Relaxed structures: NbTe5

In NbTe5, one Nb atom in 6 was replaced by Sb, Hf or Ta. All runs used one cell of 36 atoms, in which the atoms and the lattice relaxed.

NbTe5 (Cmcm), relaxed in r2SCAN+rVV10:
{"group": "Cmcm", "cell": {"a": 3.808, "b": 14.45, "c": 13.919}, "sites": [["Nb", "4c", 0, 0.2009, 0.75], ["Te", "4c", 0, 0.1521, 0.25], ["Te", "8f", 0, 0.2973, 0.567], ["Te", "8f", 0, 0.4179, 0.1525]]}

NbTe5 (Cmcm), relaxed in HSE06+D3(BJ):
{"group": "Cmcm", "cell": {"a": 3.695, "b": 13.643, "c": 13.596}, "sites": [["Nb", "4c", 0, 0.2009, 0.75], ["Te", "4c", 0, 0.1437, 0.25], ["Te", "8f", 0, 0.3024, 0.5655], ["Te", "8f", 0, 0.4223, 0.1497]]}

Sb substituting for Nb in NbTe5 (Cmcm), 1 in 6, relaxed in r2SCAN+D3(BJ):
{"group": "Amm2", "cell": {"a": 13.849, "b": 11.758, "c": 14.443}, "sites": [["Nb", "2a", 0, 0, 0.4703], ["Nb", "4d", 0, 0.1638, 0.9746], ["Nb", "4e", 0.5, 0.1524, 0.3597], ["Sb", "2b", 0.5, 0, 0.8522], ["Te", "2a", 0, 0, 0.8281], ["Te", "2b", 0.5, 0, 0.5126], ["Te", "4c", 0.0997, 0, 0.0913], ["Te", "4c", 0.1848, 0, 0.3749], ["Te", "4c", 0.303, 0, 0.9702], ["Te", "4c", 0.4021, 0, 0.2388], ["Te", "4d", 0, 0.169, 0.3273], ["Te", "4e", 0.5, 0.1743, 0.0024], ["Te", "8f", 0.0973, 0.1661, 0.5893], ["Te", "8f", 0.1818, 0.1637, 0.8761], ["Te", "8f", 0.3195, 0.1636, 0.4612], ["Te", "8f", 0.4015, 0.1899, 0.738]]}

Sb substituting for Nb in NbTe5 (Cmcm), 1 in 6, relaxed in rVV10:
{"group": "Amm2", "cell": {"a": 14.115, "b": 11.923, "c": 14.35}, "sites": [["Nb", "2a", 0, 0, 0.473], ["Nb", "4d", 0, 0.1666, 0.9757], ["Nb", "4e", 0.5, 0.1532, 0.359], ["Sb", "2b", 0.5, 0, 0.8474], ["Te", "2a", 0, 0, 0.8263], ["Te", "2b", 0.5, 0, 0.5155], ["Te", "4c", 0.1008, 0, 0.0915], ["Te", "4c", 0.1845, 0, 0.372], ["Te", "4c", 0.3042, 0, 0.9737], ["Te", "4c", 0.3982, 0, 0.241], ["Te", "4d", 0, 0.1681, 0.3244], ["Te", "4e", 0.5, 0.1735, 0.0046], ["Te", "8f", 0.0999, 0.1653, 0.5901], ["Te", "8f", 0.1827, 0.1643, 0.8737], ["Te", "8f", 0.3185, 0.1646, 0.464], ["Te", "8f", 0.3998, 0.192, 0.7357]]}

Sb substituting for Nb in NbTe5 (Cmcm), 1 in 6, relaxed in HSE06+D3(BJ):
{"group": "Amm2", "cell": {"a": 13.523, "b": 11.428, "c": 13.733}, "sites": [["Nb", "2a", 0, 0, 0.4702], ["Nb", "4d", 0, 0.1628, 0.9728], ["Nb", "4e", 0.5, 0.1505, 0.363], ["Sb", "2b", 0.5, 0, 0.8486], ["Te", "2a", 0, 0, 0.8185], ["Te", "2b", 0.5, 0, 0.5241], ["Te", "4c", 0.1015, 0, 0.0955], ["Te", "4c", 0.1847, 0, 0.3702], ["Te", "4c", 0.307, 0, 0.9737], ["Te", "4c", 0.4002, 0, 0.2354], ["Te", "4d", 0, 0.1687, 0.3191], ["Te", "4e", 0.5, 0.1713, 0.0095], ["Te", "8f", 0.0997, 0.1668, 0.5925], ["Te", "8f", 0.185, 0.1632, 0.8717], ["Te", "8f", 0.3167, 0.1631, 0.4659], ["Te", "8f", 0.399, 0.1912, 0.735]]}

Hf substituting for Nb in NbTe5 (Cmcm), 1 in 6, relaxed in r2SCAN+D3(BJ):
{"group": "Amm2", "cell": {"a": 13.856, "b": 11.515, "c": 14.526}, "sites": [["Hf", "2b", 0.5, 0, 0.8613], ["Nb", "2a", 0, 0, 0.4682], ["Nb", "4d", 0, 0.1805, 0.9686], ["Nb", "4e", 0.5, 0.1568, 0.3645], ["Te", "2a", 0, 0, 0.8291], ["Te", "2b", 0.5, 0, 0.5145], ["Te", "4c", 0.097, 0, 0.0798], ["Te", "4c", 0.1841, 0, 0.3721], ["Te", "4c", 0.3137, 0, 0.9621], ["Te", "4c", 0.4023, 0, 0.2429], ["Te", "4d", 0, 0.1644, 0.3196], ["Te", "4e", 0.5, 0.1704, 0.01], ["Te", "8f", 0.0974, 0.1633, 0.5905], ["Te", "8f", 0.1827, 0.1689, 0.8724], ["Te", "8f", 0.3177, 0.1655, 0.4628], ["Te", "8f", 0.4019, 0.1738, 0.7463]]}

Hf substituting for Nb in NbTe5 (Cmcm), 1 in 6, relaxed in rVV10:
{"group": "Amm2", "cell": {"a": 14.146, "b": 11.67, "c": 14.389}, "sites": [["Hf", "2b", 0.5, 0, 0.8603], ["Nb", "2a", 0, 0, 0.4697], ["Nb", "4d", 0, 0.1783, 0.9694], ["Nb", "4e", 0.5, 0.1598, 0.3629], ["Te", "2a", 0, 0, 0.8245], ["Te", "2b", 0.5, 0, 0.5161], ["Te", "4c", 0.0979, 0, 0.0826], ["Te", "4c", 0.1845, 0, 0.3686], ["Te", "4c", 0.3139, 0, 0.9655], ["Te", "4c", 0.3987, 0, 0.2455], ["Te", "4d", 0, 0.1644, 0.3169], ["Te", "4e", 0.5, 0.1701, 0.0135], ["Te", "8f", 0.1, 0.1634, 0.5899], ["Te", "8f", 0.1828, 0.1681, 0.8692], ["Te", "8f", 0.317, 0.1661, 0.4657], ["Te", "8f", 0.4001, 0.1735, 0.745]]}

Hf substituting for Nb in NbTe5 (Cmcm), 1 in 6, relaxed in HSE06+D3(BJ):
{"group": "Amm2", "cell": {"a": 13.55, "b": 11.216, "c": 13.822}, "sites": [["Hf", "2b", 0.5, 0, 0.861], ["Nb", "2a", 0, 0, 0.468], ["Nb", "4d", 0, 0.1833, 0.968], ["Nb", "4e", 0.5, 0.1557, 0.3651], ["Te", "2a", 0, 0, 0.8241], ["Te", "2b", 0.5, 0, 0.5227], ["Te", "4c", 0.0985, 0, 0.0823], ["Te", "4c", 0.1853, 0, 0.368], ["Te", "4c", 0.3128, 0, 0.9659], ["Te", "4c", 0.4002, 0, 0.2384], ["Te", "4d", 0, 0.1637, 0.3112], ["Te", "4e", 0.5, 0.1702, 0.0171], ["Te", "8f", 0.0996, 0.1628, 0.5955], ["Te", "8f", 0.1843, 0.1696, 0.8688], ["Te", "8f", 0.3162, 0.1652, 0.4666], ["Te", "8f", 0.3998, 0.1749, 0.7421]]}

Ta substituting for Nb in NbTe5 (Cmcm), 1 in 6, relaxed in r2SCAN+D3(BJ):
{"group": "Amm2", "cell": {"a": 13.886, "b": 11.424, "c": 14.465}, "sites": [["Nb", "2a", 0, 0, 0.4661], ["Nb", "4d", 0, 0.1592, 0.9669], ["Nb", "4e", 0.5, 0.1541, 0.3664], ["Ta", "2b", 0.5, 0, 0.8671], ["Te", "2a", 0, 0, 0.8172], ["Te", "2b", 0.5, 0, 0.5179], ["Te", "4c", 0.0974, 0, 0.0897], ["Te", "4c", 0.1824, 0, 0.3694], ["Te", "4c", 0.3176, 0, 0.9636], ["Te", "4c", 0.4027, 0, 0.2407], ["Te", "4d", 0, 0.1686, 0.321], ["Te", "4e", 0.5, 0.1693, 0.0108], ["Te", "8f", 0.0974, 0.1679, 0.5835], ["Te", "8f", 0.1833, 0.1651, 0.8704], ["Te", "8f", 0.3166, 0.1637, 0.4632], ["Te", "8f", 0.4025, 0.1682, 0.7516]]}

Ta substituting for Nb in NbTe5 (Cmcm), 1 in 6, relaxed in rVV10:
{"group": "Amm2", "cell": {"a": 14.211, "b": 11.558, "c": 14.305}, "sites": [["Nb", "2a", 0, 0, 0.4673], ["Nb", "4d", 0, 0.1673, 0.9674], ["Nb", "4e", 0.5, 0.1605, 0.3657], ["Ta", "2b", 0.5, 0, 0.8659], ["Te", "2a", 0, 0, 0.8163], ["Te", "2b", 0.5, 0, 0.5194], ["Te", "4c", 0.0994, 0, 0.0853], ["Te", "4c", 0.1835, 0, 0.3657], ["Te", "4c", 0.3167, 0, 0.967], ["Te", "4c", 0.3997, 0, 0.2452], ["Te", "4d", 0, 0.1666, 0.3158], ["Te", "4e", 0.5, 0.1678, 0.0158], ["Te", "8f", 0.0998, 0.1663, 0.5853], ["Te", "8f", 0.1836, 0.1669, 0.8663], ["Te", "8f", 0.316, 0.1656, 0.4671], ["Te", "8f", 0.4004, 0.1674, 0.7501]]}

Ta substituting for Nb in NbTe5 (Cmcm), 1 in 6, relaxed in r2SCAN+rVV10:
{"group": "Amm2", "cell": {"a": 13.913, "b": 11.427, "c": 14.493}, "sites": [["Nb", "2a", 0, 0, 0.4655], ["Nb", "4d", 0, 0.1594, 0.9662], ["Nb", "4e", 0.5, 0.1544, 0.367], ["Ta", "2b", 0.5, 0, 0.8677], ["Te", "2a", 0, 0, 0.8169], ["Te", "2b", 0.5, 0, 0.5182], ["Te", "4c", 0.0973, 0, 0.0888], ["Te", "4c", 0.1824, 0, 0.3692], ["Te", "4c", 0.3176, 0, 0.9637], ["Te", "4c", 0.4028, 0, 0.2417], ["Te", "4d", 0, 0.1686, 0.3205], ["Te", "4e", 0.5, 0.1692, 0.0113], ["Te", "8f", 0.0973, 0.1678, 0.5828], ["Te", "8f", 0.1834, 0.1651, 0.8703], ["Te", "8f", 0.3165, 0.1638, 0.4632], ["Te", "8f", 0.4026, 0.1681, 0.7524]]}

Ta substituting for Nb in NbTe5 (Cmcm), 1 in 6, relaxed in HSE06+D3(BJ):
{"group": "Amm2", "cell": {"a": 13.598, "b": 11.101, "c": 13.713}, "sites": [["Nb", "2a", 0, 0, 0.4652], ["Nb", "4d", 0, 0.165, 0.966], ["Nb", "4e", 0.5, 0.1526, 0.3672], ["Ta", "2b", 0.5, 0, 0.8678], ["Te", "2a", 0, 0, 0.8108], ["Te", "2b", 0.5, 0, 0.5272], ["Te", "4c", 0.0996, 0, 0.0904], ["Te", "4c", 0.1843, 0, 0.3648], ["Te", "4c", 0.3157, 0, 0.9683], ["Te", "4c", 0.4005, 0, 0.2361], ["Te", "4d", 0, 0.1676, 0.3113], ["Te", "4e", 0.5, 0.1701, 0.0188], ["Te", "8f", 0.0997, 0.1666, 0.5886], ["Te", "8f", 0.1848, 0.1666, 0.866], ["Te", "8f", 0.3152, 0.1638, 0.4682], ["Te", "8f", 0.4006, 0.1694, 0.748]]}
